Relaxed structures: BiNbO4

A uniaxial stress strained BiNbO4 along [010]. Positive strain is tensile. The atoms and the rest of the lattice relaxed, so that the only stress is the imposed one.

BiNbO4 (Cmc21), relaxed in rVV10 (VASP):
{"group": "Cmc2_1", "cell": {"a": 3.95, "b": 15.206, "c": 5.658}, "sites": [["Bi", "4a", 0, 0.1878, 0.9937], ["Nb", "4a", 0, 0.4187, 0.9585], ["O", "4a", 0, 0.091, 0.4259], ["O", "4a", 0, 0.2997, 0.732], ["O", "4a", 0, 0.329, 0.2087], ["O", "4a", 0, 0.4753, 0.6286]]}

BiNbO4 (Cmc21), +0.75% uniaxial strain along [010], relaxed in r2SCAN (our DFT code):
{"group": "Cmc2_1", "cell": {"a": 3.911, "b": 15.215, "c": 5.642}, "sites": [["Bi", "4a", 0, 0.1932, 0.0016], ["Nb", "4a", 0, 0.4177, 0.959], ["O", "4a", 0, 0.0936, 0.4208], ["O", "4a", 0, 0.3013, 0.7263], ["O", "4a", 0, 0.3239, 0.1962], ["O", "4a", 0, 0.4819, 0.6435]]}

BiNbO4 (Cmc21), +0.75% uniaxial strain along [010], relaxed in PBEsol (our DFT code):
{"group": "Cmc2_1", "cell": {"a": 3.901, "b": 15.159, "c": 5.606}, "sites": [["Bi", "4a", 0, 0.1921, 0.0021], ["Nb", "4a", 0, 0.4177, 0.9582], ["O", "4a", 0, 0.0935, 0.419], ["O", "4a", 0, 0.301, 0.7282], ["O", "4a", 0, 0.3253, 0.201], ["O", "4a", 0, 0.4801, 0.639]]}

BiNbO4 (Cmc21), +0.75% uniaxial strain along [010], relaxed in HSE06 (our DFT code):
{"group": "Cmc2_1", "cell": {"a": 3.886, "b": 15.28, "c": 5.678}, "sites": [["Bi", "4a", 0, 0.1952, 0.0072], ["Nb", "4a", 0, 0.4175, 0.9588], ["O", "4a", 0, 0.0937, 0.4134], ["O", "4a", 0, 0.3025, 0.725], ["O", "4a", 0, 0.3235, 0.1901], ["O", "4a", 0, 0.4871, 0.6529]]}

BiNbO4 (Cmc21), +0.75% uniaxial strain along [010], relaxed in HISS (our DFT code):
{"group": "Cmc2_1", "cell": {"a": 3.878, "b": 15.174, "c": 5.634}, "sites": [["Bi", "4a", 0, 0.1947, 0.4967], ["Nb", "4a", 0, 0.4171, 0.5418], ["O", "4a", 0, 0.0942, 0.0827], ["O", "4a", 0, 0.3028, 0.7756], ["O", "4a", 0, 0.322, 0.3099], ["O", "4a", 0, 0.487, 0.8458]]}

BiNbO4 (Cmc21), +1.5% uniaxial strain along [010], relaxed in r2SCAN (our DFT code):
{"group": "Cmc2_1", "cell": {"a": 3.906, "b": 15.328, "c": 5.641}, "sites": [["Bi", "4a", 0, 0.1942, 0], ["Nb", "4a", 0, 0.4177, 0.9593], ["O", "4a", 0, 0.0938, 0.4205], ["O", "4a", 0, 0.3019, 0.7255], ["O", "4a", 0, 0.3236, 0.1951], ["O", "4a", 0, 0.4835, 0.647]]}

BiNbO4 (Cmc21), +1.5% uniaxial strain along [010], relaxed in PBEsol (our DFT code):
{"group": "Cmc2_1", "cell": {"a": 3.897, "b": 15.272, "c": 5.605}, "sites": [["Bi", "4a", 0, 0.1932, 0.4995], ["Nb", "4a", 0, 0.4176, 0.5416], ["O", "4a", 0, 0.0939, 0.0814], ["O", "4a", 0, 0.3016, 0.7728], ["O", "4a", 0, 0.3249, 0.3001], ["O", "4a", 0, 0.4818, 0.8573]]}

BiNbO4 (Cmc21), +1.5% uniaxial strain along [010], relaxed in HSE06 (our DFT code):
{"group": "Cmc2_1", "cell": {"a": 3.881, "b": 15.394, "c": 5.675}, "sites": [["Bi", "4a", 0, 0.1961, 0.005], ["Nb", "4a", 0, 0.4175, 0.9593], ["O", "4a", 0, 0.0939, 0.4132], ["O", "4a", 0, 0.303, 0.7239], ["O", "4a", 0, 0.3231, 0.1891], ["O", "4a", 0, 0.4888, 0.6569]]}

BiNbO4 (Cmc21), +1.5% uniaxial strain along [010], relaxed in HISS (our DFT code):
{"group": "Cmc2_1", "cell": {"a": 3.874, "b": 15.287, "c": 5.631}, "sites": [["Bi", "4a", 0, 0.1956, 0.0013], ["Nb", "4a", 0, 0.417, 0.9585], ["O", "4a", 0, 0.0944, 0.4169], ["O", "4a", 0, 0.3034, 0.7234], ["O", "4a", 0, 0.3216, 0.1889], ["O", "4a", 0, 0.4889, 0.6584]]}

BiNbO4 (Cmc21), +2.25% uniaxial strain along [010], relaxed in r2SCAN (our DFT code):
{"group": "Cmc2_1", "cell": {"a": 3.901, "b": 15.442, "c": 5.641}, "sites": [["Bi", "4a", 0, 0.1952, 0.9986], ["Nb", "4a", 0, 0.4177, 0.9597], ["O", "4a", 0, 0.094, 0.4199], ["O", "4a", 0, 0.3024, 0.7245], ["O", "4a", 0, 0.3234, 0.1938], ["O", "4a", 0, 0.4852, 0.6508]]}

BiNbO4 (Cmc21), +2.25% uniaxial strain along [010], relaxed in PBEsol (our DFT code):
{"group": "Cmc2_1", "cell": {"a": 3.892, "b": 15.384, "c": 5.607}, "sites": [["Bi", "4a", 0, 0.1942, 0.501], ["Nb", "4a", 0, 0.4176, 0.5413], ["O", "4a", 0, 0.0942, 0.082], ["O", "4a", 0, 0.3022, 0.7738], ["O", "4a", 0, 0.3246, 0.3014], ["O", "4a", 0, 0.4837, 0.8531]]}

BiNbO4 (Cmc21), +2.25% uniaxial strain along [010], relaxed in rVV10 (VASP):
{"group": "Cmc2_1", "cell": {"a": 3.938, "b": 15.541, "c": 5.646}, "sites": [["Bi", "4a", 0, 0.1906, 0.5096], ["Nb", "4a", 0, 0.4189, 0.5406], ["O", "4a", 0, 0.0918, 0.0748], ["O", "4a", 0, 0.301, 0.7692], ["O", "4a", 0, 0.3289, 0.2931], ["O", "4a", 0, 0.4786, 0.8652]]}

BiNbO4 (Cmc21), +2.25% uniaxial strain along [010], relaxed in HSE06 (our DFT code):
{"group": "Cmc2_1", "cell": {"a": 3.876, "b": 15.507, "c": 5.672}, "sites": [["Bi", "4a", 0, 0.197, 0.0029], ["Nb", "4a", 0, 0.4175, 0.9598], ["O", "4a", 0, 0.0939, 0.4128], ["O", "4a", 0, 0.3035, 0.7229], ["O", "4a", 0, 0.3228, 0.1879], ["O", "4a", 0, 0.4907, 0.6611]]}

BiNbO4 (Cmc21), +2.25% uniaxial strain along [010], relaxed in HISS (our DFT code):
{"group": "Cmc2_1", "cell": {"a": 3.869, "b": 15.4, "c": 5.629}, "sites": [["Bi", "4a", 0, 0.1964, 0.5006], ["Nb", "4a", 0, 0.417, 0.5411], ["O", "4a", 0, 0.0945, 0.0837], ["O", "4a", 0, 0.304, 0.7777], ["O", "4a", 0, 0.3212, 0.3123], ["O", "4a", 0, 0.4908, 0.8372]]}

BiNbO4 (Cmc21), +2.25% uniaxial strain along [010], other dimensions held, relaxed in r2SCAN (our DFT code):
{"group": "Cmc2_1", "cell": {"a": 3.915, "b": 15.442, "c": 5.645}, "sites": [["Bi", "4a", 0, 0.1953, 0.501], ["Nb", "4a", 0, 0.4176, 0.5407], ["O", "4a", 0, 0.0939, 0.0797], ["O", "4a", 0, 0.3025, 0.7761], ["O", "4a", 0, 0.3231, 0.3067], ["O", "4a", 0, 0.4856, 0.8485]]}

BiNbO4 (Cmc21), +2.25% uniaxial strain along [010], other dimensions held, relaxed in PBEsol (our DFT code):
{"group": "Cmc2_1", "cell": {"a": 3.905, "b": 15.384, "c": 5.607}, "sites": [["Bi", "4a", 0, 0.1944, 0.501], ["Nb", "4a", 0, 0.4175, 0.5417], ["O", "4a", 0, 0.0941, 0.0813], ["O", "4a", 0, 0.3024, 0.7743], ["O", "4a", 0, 0.3243, 0.3017], ["O", "4a", 0, 0.484, 0.8526]]}

BiNbO4 (Cmc21), +2.25% uniaxial strain along [010], other dimensions held, relaxed in HSE06 (our DFT code):
{"group": "Cmc2_1", "cell": {"a": 3.891, "b": 15.507, "c": 5.68}, "sites": [["Bi", "4a", 0, 0.1972, 0.0041], ["Nb", "4a", 0, 0.4174, 0.9593], ["O", "4a", 0, 0.0937, 0.4128], ["O", "4a", 0, 0.3037, 0.7225], ["O", "4a", 0, 0.3228, 0.1872], ["O", "4a", 0, 0.4911, 0.6615]]}

BiNbO4 (Cmc21), +2.25% uniaxial strain along [010], other dimensions held, relaxed in HISS (our DFT code):
{"group": "Cmc2_1", "cell": {"a": 3.883, "b": 15.4, "c": 5.637}, "sites": [["Bi", "4a", 0, 0.1966, 0.0005], ["Nb", "4a", 0, 0.417, 0.9584], ["O", "4a", 0, 0.0943, 0.4162], ["O", "4a", 0, 0.3042, 0.7219], ["O", "4a", 0, 0.3212, 0.1869], ["O", "4a", 0, 0.4913, 0.6634]]}
